Crystal record: ZnInAlS4 (R3m)

The starting structure is that of InGaZnO4 (R3m), with O replaced by S and Ga replaced by Al.

PBE: plane-wave DFT (VASP), gave the structure
HSE06: hybrid DFT (VASP), at the PBE geometry
PET-MAD-S 1.6: machine-learned potential, relaxed for itself

Computing times, on virtual CPUs of a shared server
Method | k-points | One run
PBE (VASP) | 7×7×7 | 82 s on 1 CPU
HSE06 (VASP) | 4×4×4 | 4.2 min on 8 CPUs
PET-MAD-S 1.6 | n/a | under 1 s on 1 CPU
One run is the wall time to compute the 7-atom cell from scratch, at fixed geometry with those k-points, plus any analysis of its bands, orbitals and charges, which differs between methods.

The formation energy's elemental references include the S8 molecule. In PBE, the valence edge lies off the points of symmetry and was only roughly located, which at times puts the hole mass 10% or more off.

The crystal is trigonal (R3m). Its primitive cell in fractional coordinates:
a, b, c = 3.953, 3.953, 11.07 Å; α, β, γ = 100.28°, 100.28°, 60°
Al 0.7889 0.7889 0.3667
S 0.293 0.293 0.8789
S 0.7116 0.7116 0.1347
S 0.1193 0.1193 0.3579
S 0.8643 0.8643 0.5929
Zn 0.2207 0.2207 0.662
In 0.0023 0.0023 0.0068

Al has 5 S at 2.28 to 2.51 Å; Zn has 4 S at 2.35 to 2.40 Å; In has 6 S at 2.67 Å.

Property | Method and value
Band gap (eV) | PBE gives 1.30, HSE06 gives 2.30
Formation energy (eV/atom) | PBE gives −0.732, PET-MAD-S 1.6 gives −0.960
Volume per atom (Å³) | PBE gives 20.94, PET-MAD-S 1.6 gives 20.43
Bulk modulus (GPa) | PBE gives 75, PET-MAD-S 1.6 gives 81
Harmonic-mean electron mass (m_e) | PBE gives 0.162
Harmonic-mean hole mass (m_e) | PBE gives 0.99

In PBE the gap is indirect; the valence edge is mainly S p; the conduction edge is mainly S s, In s and Al s.

At 0 K, PBE finds no imaginary vibration at the zone centre, though PET-MAD-S 1.6 finds it unstable, with imaginary vibration in a supercell of 28 atoms (down to 38i cm⁻¹).